Relaxed structures: ZrN

In ZrN, every Zr atom was replaced by Ti or Hf. Each began in the structure of ZrN, and the atoms and the lattice relaxed within its symmetry.

TiN (P63/mmc), held on the lattice of ZrN, relaxed in PBEsol (VASP):
{"group": "P6_3/mmc", "cell": {"a": 3.165, "c": 5.441}, "sites": [["N", "2a", 0, 0, 0], ["Ti", "2c", "1/3", "2/3", 0.25]]}

TiN (P63/mmc), held on the lattice of ZrN, relaxed in PBE (Quantum ESPRESSO):
{"group": "P6_3/mmc", "cell": {"a": 3.192, "c": 5.494}, "sites": [["N", "2a", 0, 0, 0], ["Ti", "2c", "1/3", "2/3", 0.25]]}
